Relaxed structures: Mg3Y3PdGa2

In Mg3Y3PdGa2, one Y atom in 9 was replaced by Ca, La or Nd. All runs used one cell of 27 atoms, in which the atoms and the lattice relaxed.

Mg3Y3PdGa2 (P31m), relaxed in r2SCAN+D3(BJ)-ATM:
{"group": "P31m", "cell": {"a": 7.293, "c": 4.291}, "sites": [["Ga", "2b", "1/3", "2/3", 0.4997], ["Mg", "3c", 0, 0.2403, 0.5], ["Pd", "1a", 0, 0, 0], ["Y", "3c", 0, 0.5845, 0.0002]]}

Mg3Y3PdGa2 (P31m), relaxed in HSE06:
{"group": "P31m", "cell": {"a": 7.346, "c": 4.313}, "sites": [["Ga", "2b", "1/3", "2/3", 0.5003], ["Mg", "3c", 0, 0.2401, 0.4999], ["Pd", "1a", 0, 0, 0.9997], ["Y", "3c", 0, 0.5841, 0.9999]]}

Mg3Y3PdGa2 (P31m), relaxed in HSE12:
{"group": "P31m", "cell": {"a": 7.344, "c": 4.312}, "sites": [["Ga", "2b", "1/3", "2/3", 0.5004], ["Mg", "3c", 0, 0.2401, 0.4999], ["Pd", "1a", 0, 0, 0.9997], ["Y", "3c", 0, 0.5837, 0.9999]]}

Ca substituting for Y in Mg3Y3PdGa2 (P31m), 1 in 9, relaxed in r2SCAN:
27
Lattice="-3.6805 6.3748 4.3046 -3.6717 -6.3693 4.304 7.3519 -0.0048 4.304" pbc="T T T"
Mg -0.87 -1.53 2.147
Mg 1.76 -0.011 2.147
Mg -0.88 1.525 2.155
Y -2.139 -3.721 4.299
Y 1.529 -2.648 4.304
Y -3.025 0.001 4.311
Pd 0.008 -0.015 4.311
Y 4.292 -0.008 4.299
Y 1.512 2.62 4.311
Y -2.152 3.727 4.296
Ga -0.022 -4.273 6.432
Ga 3.712 -2.118 6.432
Mg -0.887 1.536 6.443
Ga -3.675 2.127 6.446
Ga -0.004 4.246 6.446
Ga -3.635 -2.113 6.49
Mg -0.877 -1.531 6.459
Mg 1.765 -0.006 6.459
Ga 3.648 2.092 6.49
Ca 1.52 -2.633 8.618
Y -3.056 0.009 8.608
Pd -0.038 0.067 8.608
Y 1.52 2.651 8.608
Mg -0.89 -1.524 10.763
Mg 1.765 0.009 10.763
Mg -0.889 1.539 10.771
Pd 0.004 -0.007 12.905

Ca substituting for Y in Mg3Y3PdGa2 (P31m), 1 in 9, relaxed in PBEsol:
27
Lattice="-3.6514 6.3244 4.2562 -3.6437 -6.3198 4.2559 7.2949 -0.0043 4.2559" pbc="T T T"
Mg -0.864 -1.522 2.123
Mg 1.75 -0.013 2.123
Mg -0.876 1.516 2.13
Y -2.124 -3.695 4.25
Y 4.261 -0.008 4.25
Y -2.137 3.702 4.246
Y 1.516 -2.625 4.256
Y -2.997 0 4.264
Pd 0.009 -0.015 4.264
Y 1.498 2.595 4.264
Ga -0.023 -4.241 6.36
Ga -3.607 -2.098 6.418
Ga 3.684 -2.1 6.36
Mg -0.872 -1.524 6.391
Mg 1.756 -0.007 6.391
Mg -0.883 1.53 6.37
Ga -3.646 2.111 6.373
Ga 3.621 2.074 6.418
Ga -0.005 4.213 6.373
Ca 1.508 -2.612 8.522
Y -3.03 0.01 8.511
Pd -0.039 0.068 8.512
Y 1.506 2.63 8.511
Mg -0.886 -1.517 10.638
Mg 1.757 0.009 10.638
Mg -0.885 1.533 10.652
Pd 0.005 -0.008 12.759

Ca substituting for Y in Mg3Y3PdGa2 (P31m), 1 in 9, relaxed in r2SCAN+D3(BJ)-ATM:
27
Lattice="-3.6683 6.3537 4.275 -3.6605 -6.3489 4.2746 7.3286 -0.0044 4.2746" pbc="T T T"
Mg -0.867 -1.524 2.131
Mg 1.753 -0.011 2.131
Mg -0.877 1.52 2.14
Y -2.132 -3.706 4.269
Y 1.524 -2.64 4.276
Y -3.016 0 4.281
Pd 0.009 -0.015 4.281
Y 4.276 -0.007 4.269
Y 1.508 2.612 4.281
Y -2.144 3.713 4.265
Ga -0.021 -4.259 6.387
Ga -3.625 -2.108 6.447
Ga 3.699 -2.111 6.387
Mg -0.875 -1.527 6.417
Mg 1.76 -0.006 6.417
Mg -0.884 1.531 6.399
Ga -3.662 2.121 6.402
Ga 3.638 2.085 6.447
Ga -0.006 4.232 6.402
Y -3.05 0.009 8.549
Pd -0.036 0.063 8.549
Y 1.517 2.646 8.549
Ca 1.516 -2.627 8.56
Mg -0.888 -1.52 10.688
Mg 1.76 0.009 10.688
Mg -0.886 1.534 10.697
Pd 0.004 -0.007 12.816

Ca substituting for Y in Mg3Y3PdGa2 (P31m), 1 in 9, relaxed in HSE06:
27
Lattice="-3.6902 6.3917 4.3163 -3.679 -6.3847 4.3156 7.3688 -0.0063 4.3156" pbc="T T T"
Mg -0.871 -1.534 2.153
Mg 1.764 -0.012 2.153
Mg -0.883 1.529 2.162
Y -2.138 -3.723 4.31
Y 1.536 -2.66 4.311
Y -3.035 0.003 4.322
Pd 0.008 -0.014 4.319
Y 4.293 -0.01 4.31
Y 1.514 2.63 4.322
Y -2.153 3.729 4.311
Pd -3.684 6.382 4.312
Ga -0.022 -4.285 6.445
Ga 3.722 -2.123 6.445
Ga -3.64 -2.114 6.514
Mg -0.878 -1.534 6.467
Mg 1.768 -0.007 6.467
Mg -0.889 1.539 6.457
Ga -3.684 2.131 6.462
Ga 3.651 2.095 6.514
Ga -0.003 4.256 6.462
Ca 1.525 -2.642 8.643
Y -3.069 0.011 8.632
Pd -0.04 0.069 8.63
Y 1.525 2.664 8.632
Mg -0.891 -1.528 10.801
Mg 1.769 0.008 10.801
Mg -0.891 1.543 10.803

Ca substituting for Y in Mg3Y3PdGa2 (P31m), 1 in 9, relaxed in HSE12:
27
Lattice="-3.6882 6.3881 4.3197 -3.676 -6.3806 4.319 7.3638 -0.0068 4.319" pbc="T T T"
Mg -0.872 -1.533 2.155
Mg 1.764 -0.012 2.155
Mg -0.883 1.529 2.165
Y -2.133 -3.717 4.314
Y 1.536 -2.661 4.312
Y -3.035 0.005 4.324
Pd 0.008 -0.014 4.32
Y 4.286 -0.011 4.314
Y 1.513 2.63 4.324
Y -2.149 3.722 4.317
Pd -3.682 6.377 4.318
Ga -0.02 -4.281 6.448
Ga 3.718 -2.123 6.448
Ga -3.636 -2.111 6.521
Mg -0.877 -1.534 6.467
Mg 1.767 -0.007 6.467
Mg -0.888 1.538 6.46
Ga -3.682 2.128 6.467
Ga 3.646 2.094 6.521
Ga -0.002 4.253 6.467
Y -3.07 0.012 8.64
Pd -0.04 0.069 8.637
Y 1.525 2.665 8.64
Ca 1.525 -2.641 8.651
Mg -0.89 -1.527 10.814
Mg 1.768 0.007 10.814
Mg -0.891 1.543 10.814

La substituting for Y in Mg3Y3PdGa2 (P31m), 1 in 9, relaxed in r2SCAN:
27
Lattice="-3.6687 6.3543 4.3387 -3.6978 -6.3703 4.3374 7.3658 0.0172 4.3374" pbc="T T T"
Mg -0.88 -1.53 2.157
Mg 1.765 -0.003 2.157
Mg -0.871 1.509 2.194
Y -2.155 -3.721 4.332
Y 1.516 -2.625 4.327
Y -3.04 0.003 4.34
Pd 0.001 -0.001 4.338
Y 4.3 0.005 4.332
Y 1.517 2.634 4.34
Y -2.142 3.71 4.351
Ga -0.036 -4.268 6.464
Ga -3.66 -2.119 6.542
Ga 3.715 -2.103 6.464
Mg -0.906 -1.518 6.483
Mg 1.768 0.026 6.483
Mg -0.879 1.523 6.51
Ga -3.67 2.112 6.511
Ga 3.665 2.11 6.542
Ga 0.006 4.234 6.511
Pd 3.657 -6.335 8.676
La 1.521 -2.634 8.672
Y -3.054 -0.016 8.68
Pd -0.009 0.015 8.678
Y 1.541 2.637 8.68
Mg -0.874 1.514 10.818
Mg -0.907 -1.522 10.881
Mg 1.771 0.024 10.881

La substituting for Y in Mg3Y3PdGa2 (P31m), 1 in 9, relaxed in PBEsol:
27
Lattice="-3.638 6.3012 4.2945 -3.6584 -6.312 4.2929 7.2955 0.0123 4.2929" pbc="T T T"
Mg -0.873 -1.52 2.137
Mg 1.753 -0.004 2.137
Mg -0.869 1.504 2.171
Y -2.137 -3.689 4.288
Y 1.503 -2.604 4.282
Y -3.011 0.003 4.297
Pd 0.001 -0.002 4.293
Y 4.263 0.006 4.288
Y 1.503 2.609 4.297
Y -2.126 3.683 4.308
Ga -0.031 -4.23 6.396
Ga 3.679 -2.088 6.396
Mg -0.895 -1.51 6.418
Mg 1.755 0.021 6.418
Mg -0.875 1.516 6.442
Ga -3.639 2.096 6.444
Ga 0.005 4.199 6.444
Ga -3.625 -2.099 6.478
Ga 3.631 2.09 6.478
Pd 3.628 -6.283 8.588
La 1.507 -2.61 8.583
Y -3.024 -0.013 8.59
Pd -0.008 0.013 8.587
Y 1.523 2.612 8.59
Mg -0.872 1.51 10.709
Mg -0.897 -1.511 10.766
Mg 1.757 0.021 10.766

La substituting for Y in Mg3Y3PdGa2 (P31m), 1 in 9, relaxed in r2SCAN+D3(BJ)-ATM:
27
Lattice="-3.6544 6.3296 4.3199 -3.6754 -6.3403 4.3178 7.3286 0.0128 4.3178" pbc="T T T"
Mg -0.875 -1.525 2.149
Mg 1.758 -0.004 2.149
Mg -0.869 1.505 2.187
Y -2.142 -3.7 4.314
Y 1.512 -2.62 4.306
Y -3.03 0.004 4.321
Pd 0 0 4.318
Y 4.275 0.005 4.314
Y 1.512 2.626 4.321
Y -2.132 3.693 4.334
Ga -0.032 -4.25 6.432
Ga 3.696 -2.097 6.432
Ga -3.64 -2.107 6.516
Mg -0.901 -1.512 6.451
Mg 1.76 0.024 6.451
Mg -0.877 1.52 6.479
Ga -3.654 2.106 6.482
Ga 3.645 2.099 6.516
Ga 0.003 4.217 6.482
Pd 3.643 -6.31 8.639
La 1.516 -2.626 8.634
Y -3.043 -0.015 8.641
Pd -0.008 0.013 8.636
Y 1.535 2.628 8.641
Mg -0.902 -1.512 10.834
Mg 1.761 0.025 10.834
Mg -0.872 1.51 10.768

La substituting for Y in Mg3Y3PdGa2 (P31m), 1 in 9, relaxed in HSE06:
27
Lattice="-3.6788 6.3719 4.3345 -3.7158 -6.3927 4.3336 7.3942 0.0217 4.3336" pbc="T T T"
Mg -0.884 -1.536 2.155
Mg 1.772 -0.003 2.155
Mg -0.874 1.514 2.189
Y -2.159 -3.727 4.328
Y 1.522 -2.637 4.325
Y -3.056 0.003 4.336
Pd 0.001 -0.002 4.334
Y 4.307 0.006 4.328
Y 1.525 2.648 4.336
Y -2.144 3.714 4.345
Ga -0.037 -4.281 6.46
Ga -3.677 -2.128 6.532
Ga 3.726 -2.108 6.46
Mg -0.911 -1.525 6.481
Mg 1.776 0.026 6.481
Mg -0.882 1.527 6.503
Ga -3.68 2.116 6.507
Ga 3.681 2.12 6.532
Ga 0.008 4.245 6.507
Pd 3.669 -6.355 8.668
La 1.528 -2.647 8.663
Y -3.075 -0.019 8.674
Pd -0.011 0.019 8.671
Y 1.554 2.654 8.674
Mg -0.877 1.519 10.813
Mg -0.91 -1.53 10.866
Mg 1.78 0.023 10.866

La substituting for Y in Mg3Y3PdGa2 (P31m), 1 in 9, relaxed in HSE12:
27
Lattice="-3.677 6.3687 4.3326 -3.7194 -6.3927 4.3318 7.3959 0.0248 4.3318" pbc="T T T"
Mg -0.885 -1.536 2.154
Mg 1.773 -0.002 2.154
Mg -0.874 1.514 2.188
Y -2.159 -3.723 4.325
Y 1.522 -2.636 4.324
Y -3.059 0.003 4.333
Pd 0.002 -0.003 4.332
Y 4.304 0.008 4.325
Y 1.527 2.651 4.333
Y -2.141 3.709 4.343
Ga -0.039 -4.28 6.456
Ga -3.68 -2.129 6.528
Ga 3.726 -2.106 6.456
Mg -0.914 -1.525 6.478
Mg 1.778 0.029 6.478
Mg -0.881 1.526 6.5
Ga -3.679 2.113 6.506
Ga 3.683 2.122 6.528
Ga 0.009 4.242 6.506
Pd 3.667 -6.351 8.665
La 1.528 -2.647 8.658
Y -3.08 -0.021 8.671
Pd -0.01 0.017 8.667
Y 1.559 2.657 8.671
Mg -0.876 1.517 10.808
Mg -0.911 -1.531 10.862
Mg 1.781 0.024 10.862
